Relaxed structures: In3GaAs4

In In3GaAs4, one In atom in 12 (site 3 of 3) was replaced by Zn, Ge or Sn. All runs used one cell of 32 atoms, in which the atoms and the lattice relaxed.

In3GaAs4 (P-4m2), relaxed in SG4 (VASP):
{"group": "P-4m2", "cell": {"a": 4.227, "c": 23.926}, "sites": [["As", "1a", 0, 0, 0], ["As", "1d", 0, 0, 0.5], ["As", "2e", 0, 0, 0.2407], ["As", "2f", 0.5, 0.5, 0.1297], ["As", "2f", 0.5, 0.5, 0.3705], ["Ga", "2g", 0, 0.5, 0.1852], ["In", "2g", 0, 0.5, 0.4353], ["In", "2g", 0, 0.5, 0.6942], ["In", "2g", 0, 0.5, 0.9354]]}

In3GaAs4 (P-4m2), relaxed in PBE0 (our DFT code):
{"group": "P-4m2", "cell": {"a": 4.233, "c": 24.069}, "sites": [["As", "1b", 0.5, 0.5, 0], ["As", "1c", 0.5, 0.5, 0.5], ["As", "2e", 0, 0, 0.1296], ["As", "2e", 0, 0, 0.3708], ["As", "2f", 0.5, 0.5, 0.2412], ["Ga", "2g", 0, 0.5, 0.8146], ["In", "2g", 0, 0.5, 0.0646], ["In", "2g", 0, 0.5, 0.3062], ["In", "2g", 0, 0.5, 0.5646]]}

In3GaAs4 (P-4m2), relaxed in HSE06 (our DFT code):
{"group": "P-4m2", "cell": {"a": 4.239, "c": 24.088}, "sites": [["As", "1b", 0.5, 0.5, 0], ["As", "1c", 0.5, 0.5, 0.5], ["As", "2e", 0, 0, 0.1296], ["As", "2e", 0, 0, 0.3708], ["As", "2f", 0.5, 0.5, 0.2412], ["Ga", "2g", 0, 0.5, 0.8146], ["In", "2g", 0, 0.5, 0.0646], ["In", "2g", 0, 0.5, 0.3062], ["In", "2g", 0, 0.5, 0.5646]]}

Zn substituting for In (site 3 of 3) in In3GaAs4 (P-4m2), 1 in 12, spin-polarized, relaxed in r2SCAN (our DFT code):
32
Lattice="4.1976 4.2008 0 4.1976 -4.2008 0 0 -4.2008 -24.1134" pbc="T T T"
As 4.199 -4.201 -24.101
As 4.196 0 -24.101
In 4.198 -6.301 -22.53
In 4.198 -2.1 -22.53
As 2.099 -2.103 -20.951
As 6.296 -2.098 -20.951
Ga 2.099 -4.201 -19.588
Ga 6.296 -4.201 -19.602
As 4.206 -4.201 -18.25
As 4.189 0 -18.25
In 4.198 -6.301 -16.647
In 4.198 -2.1 -16.647
As 2.099 -2.206 -15.075
As 6.296 -1.995 -15.075
Zn 2.099 -4.201 -13.621
In 6.296 -4.201 -13.621
As 4.092 -4.201 -12.16
As 4.303 0 -12.16
In 4.198 -2.1 -10.589
In 4.198 2.1 -10.589
As 2.099 -2.089 -8.993
As 6.296 -2.111 -8.993
In 2.099 0 -7.416
In 6.296 0 -7.44
As 4.192 -4.201 -5.837
As 4.203 0 -5.837
Ga 4.198 -2.1 -4.49
Ga 4.198 2.1 -4.49
As 2.099 -2.099 -3.138
As 6.296 -2.102 -3.138
In 2.099 0 -1.556
In 6.296 0 -1.56

Zn substituting for In (site 3 of 3) in In3GaAs4 (P-4m2), 1 in 12, spin-polarized, relaxed in PBEsol (our DFT code):
32
Lattice="4.1865 4.1878 0 4.1865 -4.1878 0 0 -4.1878 -24.0045" pbc="T T T"
As 4.189 -4.188 -23.991
As 4.184 0 -23.991
In 4.187 -6.282 -22.427
In 4.187 -2.094 -22.427
As 2.093 -2.097 -20.854
As 6.28 -2.091 -20.854
Ga 2.093 -4.188 -19.493
Ga 6.28 -4.188 -19.511
As 4.196 -4.188 -18.16
As 4.177 0 -18.16
In 4.187 -6.282 -16.564
In 4.187 -2.094 -16.564
As 2.093 -2.205 -14.999
As 6.28 -1.983 -14.999
Zn 2.093 -4.188 -13.557
In 6.28 -4.188 -13.558
As 4.076 -4.188 -12.114
As 4.297 0 -12.114
In 4.187 -2.094 -10.547
In 4.187 2.094 -10.547
As 2.093 -2.081 -8.959
As 6.28 -2.107 -8.959
In 2.093 0 -7.385
In 6.28 0 -7.414
As 4.179 -4.188 -5.816
As 4.194 0 -5.816
Ga 4.187 -2.094 -4.473
Ga 4.187 2.094 -4.473
As 2.093 -2.092 -3.124
As 6.28 -2.096 -3.124
In 6.28 0 -1.553
In 2.093 0 -1.547

Ge substituting for In (site 3 of 3) in In3GaAs4 (P-4m2), 1 in 12, relaxed in r2SCAN (our DFT code):
32
Lattice="4.2365 4.2375 0 4.2365 -4.2375 0 0 -4.2375 -23.9747" pbc="T T T"
As 4.238 -4.238 -23.967
As 4.235 0 -23.967
In 4.236 -6.356 -22.411
In 4.236 -2.119 -22.411
As 2.118 -2.121 -20.835
As 6.355 -2.116 -20.835
Ga 2.118 -4.238 -19.494
Ga 6.355 -4.238 -19.512
As 4.249 -4.238 -18.153
As 4.224 0 -18.153
In 4.236 -6.356 -16.595
In 4.236 -2.119 -16.595
As 2.118 -2.193 -15.007
As 6.355 -2.045 -15.007
Ge 2.118 -4.238 -13.545
In 6.355 -4.238 -13.538
As 4.156 -4.238 -12.072
As 4.317 0 -12.072
In 4.236 -2.119 -10.483
In 4.236 2.119 -10.483
As 2.118 -2.1 -8.932
As 6.355 -2.137 -8.932
In 6.355 0 -7.379
In 2.118 0 -7.343
As 4.227 -4.238 -5.8
As 4.246 0 -5.8
Ga 4.236 -2.119 -4.455
Ga 4.236 2.119 -4.455
As 2.118 -2.116 -3.12
As 6.355 -2.121 -3.12
In 6.355 0 -1.554
In 2.118 0 -1.548

Ge substituting for In (site 3 of 3) in In3GaAs4 (P-4m2), 1 in 12, relaxed in PBEsol (our DFT code):
32
Lattice="4.2279 4.2251 0 4.2279 -4.2251 0 0 -4.2251 -23.8622" pbc="T T T"
As 4.231 -4.225 -23.855
As 8.453 -4.225 -23.855
In 4.228 -6.338 -22.306
In 4.228 -2.113 -22.306
As 2.114 -2.117 -20.737
As 6.342 -2.108 -20.737
Ga 2.114 -4.225 -19.398
Ga 6.342 -4.225 -19.421
As 4.243 -4.225 -18.066
As 4.213 0 -18.066
In 4.228 -6.338 -16.515
In 4.228 -2.113 -16.515
As 2.114 -2.19 -14.936
As 6.342 -2.035 -14.936
Ge 2.114 -4.225 -13.479
In 6.342 -4.225 -13.473
As 4.146 -4.225 -12.016
As 4.31 0 -12.016
In 4.228 -2.113 -10.433
In 4.228 2.113 -10.433
As 2.114 -2.091 -8.892
As 6.342 -2.135 -8.892
In 2.114 0 -7.305
In 6.342 0 -7.349
As 4.216 -4.225 -5.775
As 4.24 0 -5.775
Ga 4.228 -2.113 -4.435
Ga 4.228 2.113 -4.435
As 2.114 -2.109 -3.105
As 6.342 -2.116 -3.105
In 2.114 0 -1.538
In 6.342 0 -1.548

Ge substituting for In (site 3 of 3) in In3GaAs4 (P-4m2), 1 in 12, relaxed in HSE06 (our DFT code):
32
Lattice="4.2362 4.236 0 4.2362 -4.236 0 0 -4.236 -24.0338" pbc="T T T"
As 4.237 -4.236 -24.026
As 4.235 0 -24.026
In 4.236 -6.354 -22.47
In 4.236 -2.118 -22.47
As 2.118 -2.12 -20.895
As 6.354 -2.116 -20.895
Ga 6.354 -4.236 -19.56
Ga 2.118 -4.236 -19.546
As 4.247 -4.236 -18.198
As 4.225 0 -18.198
In 4.236 -6.354 -16.634
In 4.236 -2.118 -16.634
As 2.118 -2.189 -15.044
As 6.354 -2.047 -15.044
Ge 2.118 -4.236 -13.573
In 6.354 -4.236 -13.568
As 4.161 -4.236 -12.097
As 4.312 0 -12.097
In 4.236 -2.118 -10.505
In 4.236 2.118 -10.505
As 2.118 -2.103 -8.952
As 6.354 -2.133 -8.952
In 2.118 0 -7.369
In 6.354 0 -7.395
As 4.23 -4.236 -5.819
As 4.242 0 -5.819
Ga 4.236 -2.118 -4.468
Ga 4.236 2.118 -4.468
As 2.118 -2.117 -3.123
As 6.354 -2.119 -3.123
In 2.118 0 -1.551
In 6.354 0 -1.554

Sn substituting for In (site 3 of 3) in In3GaAs4 (P-4m2), 1 in 12, relaxed in r2SCAN (our DFT code):
32
Lattice="4.2551 4.2552 0 4.2551 -4.2552 0 0 -4.2552 -24.1189" pbc="T T T"
In 4.255 -6.383 -22.578
In 4.255 -2.128 -22.578
As 2.128 -2.125 -21.006
As 6.383 -2.13 -21.006
Ga 2.128 -4.255 -19.685
Ga 6.383 -4.255 -19.68
As 4.253 -4.255 -18.336
As 4.257 0 -18.336
In 4.255 -6.383 -16.791
In 4.255 -2.128 -16.791
As 6.383 -2.151 -15.208
As 2.128 -2.104 -15.208
Sn 2.128 -4.255 -13.63
In 6.383 -4.255 -13.617
As 4.268 -4.255 -12.036
As 4.242 0 -12.036
In 4.255 -2.128 -10.45
In 4.255 2.128 -10.45
As 2.128 -2.126 -8.911
As 6.383 -2.129 -8.911
In 2.128 0 -7.341
In 6.383 0 -7.343
As 4.254 -4.255 -5.791
As 4.256 0 -5.791
Ga 4.255 -2.128 -4.45
Ga 4.255 2.128 -4.45
As 2.128 -2.128 -3.122
As 6.383 -2.127 -3.122
In 2.128 0 -1.56
In 6.383 0 -1.559
As 0.001 0 -0.007
As 4.254 0 -0.007

Sn substituting for In (site 3 of 3) in In3GaAs4 (P-4m2), 1 in 12, relaxed in PBEsol (our DFT code):
32
Lattice="4.2473 4.2421 0 4.2473 -4.2421 0 0 -4.2421 -23.9978" pbc="T T T"
In 4.247 -6.363 -22.464
In 4.247 -2.121 -22.464
As 2.124 -2.12 -20.901
As 6.371 -2.122 -20.901
Ga 2.124 -4.242 -19.583
Ga 6.371 -4.242 -19.582
As 4.248 -4.242 -18.243
As 4.246 0 -18.243
In 4.247 -6.363 -16.704
In 4.247 -2.121 -16.704
As 2.124 -2.103 -15.131
As 6.371 -2.139 -15.131
Sn 2.124 -4.242 -13.556
In 6.371 -4.242 -13.55
As 4.261 -4.242 -11.977
As 4.234 0 -11.977
In 4.247 -2.121 -10.397
In 4.247 2.121 -10.397
As 2.124 -2.117 -8.868
As 6.371 -2.125 -8.868
In 2.124 0 -7.302
In 6.371 0 -7.308
As 4.245 -4.242 -5.764
As 4.25 0 -5.764
Ga 4.247 -2.121 -4.427
Ga 4.247 2.121 -4.427
As 2.124 -2.121 -3.107
As 6.371 -2.121 -3.107
In 2.124 0 -1.551
In 6.371 0 -1.551
As 4.247 -4.242 -0.008
As 4.247 0 -0.008

Sn substituting for In (site 3 of 3) in In3GaAs4 (P-4m2), 1 in 12, relaxed in SG4 (VASP):
32
Lattice="4.2423 4.239 0 4.2423 -4.239 0 0 -4.239 -23.9733" pbc="T T T"
In 4.242 -6.359 -22.44
In 4.242 -2.12 -22.44
As 2.121 -2.118 -20.876
As 6.364 -2.121 -20.876
Ga 2.121 -4.239 -19.563
Ga 6.364 -4.239 -19.562
As 4.243 -4.239 -18.228
As 4.242 0 -18.228
In 4.242 -6.359 -16.69
In 4.242 -2.12 -16.69
As 2.121 -2.099 -15.116
As 6.364 -2.14 -15.116
Sn 2.121 -4.239 -13.548
In 6.364 -4.239 -13.533
As 4.252 -4.239 -11.965
As 4.233 0 -11.965
In 4.242 -2.12 -10.386
In 4.242 2.12 -10.386
As 2.121 -2.115 -8.857
As 6.364 -2.124 -8.857
In 2.121 0 -7.291
In 6.364 0 -7.3
As 4.239 -4.239 -5.754
As 4.245 0 -5.754
Ga 4.242 -2.12 -4.423
Ga 4.242 2.12 -4.423
As 2.121 -2.119 -3.106
As 6.364 -2.12 -3.106
In 2.121 0 -1.551
In 6.364 0 -1.551
As 4.243 -4.239 -0.008
As 4.242 0 -0.008

Sn substituting for In (site 3 of 3) in In3GaAs4 (P-4m2), 1 in 12, relaxed in HSE06 (our DFT code):
32
Lattice="4.2577 4.2524 0 4.2577 -4.2524 0 0 -4.2524 -24.1618" pbc="T T T"
In 4.258 -6.379 -22.618
In 4.258 -2.126 -22.618
As 2.129 -2.127 -21.05
As 6.386 -2.125 -21.05
Ga 2.129 -4.252 -19.717
Ga 6.386 -4.252 -19.715
As 4.256 -4.252 -18.364
As 4.259 0 -18.364
In 4.258 -6.379 -16.813
In 4.258 -2.126 -16.813
As 2.129 -2.108 -15.225
As 6.386 -2.144 -15.225
Sn 2.129 -4.252 -13.647
In 6.386 -4.252 -13.638
As 4.268 -4.252 -12.062
As 4.247 0 -12.062
In 4.258 -2.126 -10.47
In 4.258 2.126 -10.47
As 2.129 -2.124 -8.93
As 6.386 -2.128 -8.93
In 2.129 0 -7.359
In 6.386 0 -7.361
As 4.257 -4.252 -5.81
As 4.258 0 -5.81
Ga 4.258 -2.126 -4.46
Ga 4.258 2.126 -4.46
As 2.129 -2.126 -3.126
As 6.386 -2.127 -3.126
In 2.129 0 -1.559
In 6.386 0 -1.561
As 4.257 -4.252 -0.006
As 4.258 0 -0.006
